Crystal record: Sc3BAl2N6 (Amm2)

This crystal was built from Sc3GaAl2N6 (Amm2; itself made from AlN by substitution) by replacing Ga by B.

The geometry is from r2SCAN (VASP, 520 eV cutoff) under symmetry constraints. Single-point runs followed with the hybrid HSE06 (VASP). Values from PBEsol (Quantum ESPRESSO) follow a separate relaxation.

Computing times, on virtual CPUs of a shared Intel Xeon server
Method | k-points | One run
r2SCAN (VASP) | 7×6×7 | not given
PBEsol (Quantum ESPRESSO) | 7×6×7 | 3.6 min on 8 CPUs
HSE06 (VASP) | 4×3×4 | not given
One run is the wall time to compute the 12-atom cell from scratch, at fixed geometry with those k-points, plus any analysis of its bands, orbitals and charges, which differs between methods.

A machine-learned potential finds that this structure, once disturbed, distorts and gains at least 244 meV per atom.

data_Sc3BAl2N6
_symmetry_space_group_name_H-M 'Amm2'
_symmetry_Int_Tables_number 38
_cell_length_a 4.483
_cell_length_b 3.349
_cell_length_c 17.95
_cell_angle_alpha 90
_cell_angle_beta 90
_cell_angle_gamma 90
loop_
_atom_site_label
_atom_site_fract_x
_atom_site_fract_y
_atom_site_fract_z
N1 0 0 0.8866
N2 0.5 0 0.425
N3 0 0 0.2166
N4 0.5 0 0.7894
N5 0 0 0.5624
N6 0.5 0 0.1234
Al1 0.5 0 0.2285
Al2 0 0 0.1149
Sc1 0 0 0.4417
Sc2 0 0 0.7791
Sc3 0.5 0 0.5568
B1 0.5 0 0.8757

Property | Method and value
Band gap (eV) | r2SCAN gives 1.22, HSE06 gives 1.98, PBEsol gives 0.79
Formation energy (eV/atom) | r2SCAN gives −1.308, PBEsol gives −1.242
Volume per atom (Å³) | r2SCAN gives 11.23, PBEsol gives 11.03
Harmonic-mean electron mass (m_e) | r2SCAN gives 0.777

In r2SCAN the gap is indirect; the valence edge is mainly N p; the conduction edge is mainly Sc d.

At 0 K, the machine-learned potential PET-MAD-S 1.6 finds it unstable, with imaginary vibration at the zone centre (down to 657i cm⁻¹).